Crystal record: KCaZrTaO6 (F-43m)

KCaZrTaO6 was modelled from KCaZrNbO6 (F-43m) by replacing Nb by Ta.

How was it computed?
VASP relaxed the cell in PBEsol, with PBE PAW potentials (O, K_sv, Ca_sv, Zr_sv, Ta_pv), a 520 eV cutoff, Gaussian smearing of 0.02 eV. That geometry also served for the hybrid HSE06 (Quantum ESPRESSO) and r2SCAN (GPAW). A copy was also relaxed with the machine-learned potential SevenNet-l3i5.

Computing times, on virtual CPUs of a shared server
Method | k-points | One run
PBEsol (VASP) | 6×6×6 | not given
r2SCAN (GPAW) | 6×6×6 | 13 min on 4 CPUs
HSE06 (Quantum ESPRESSO) | 3×3×3 | not given
SevenNet-l3i5 | n/a | under 1 s on 1 CPU
One run is the wall time to compute the 10-atom cell from scratch, at fixed geometry with those k-points, plus any analysis of its bands, orbitals and charges, which differs between methods.

A machine-learned potential finds that this structure, once disturbed, distorts and gains at least 39 meV per atom.

Where are the atoms?
The crystal is cubic, F-43m (No. 216), with a = 8.099 Å. Its sites are O 24f (0, 0, 0.244); K 4d (1/4, 1/4, 3/4); Ca 4c (1/4, 1/4, 1/4); Zr 4b (0, 0, 1/2); Ta 4a (0, 0, 0). Zr has 6 O at 2.07 Å; Ta has 6 O at 1.98 Å.

What does the calculation predict?
Property | Method and value
Band gap (eV) | PBEsol gives 2.69, HSE06 gives 4.27, r2SCAN gives 3.28
Formation energy (eV/atom) | PBEsol gives −3.026, SevenNet-l3i5 gives −2.901
Volume per atom (Å³) | PBEsol gives 13.28, SevenNet-l3i5 gives 13.78
Harmonic-mean electron mass (m_e) | PBEsol gives 0.455, r2SCAN gives 0.487
Long-wavelength refractive index | PBEsol gives 2.22
Highest TO phonon at Γ (cm⁻¹) | PBEsol gives 905, SevenNet-l3i5 gives 879

In PBEsol the gap is direct; the valence edge is mainly O p; the conduction edge is mainly Ta d and Zr d.

What is known of its stability?
At 0 K, PBEsol finds it unstable, with imaginary vibration at the zone centre (down to 180i cm⁻¹).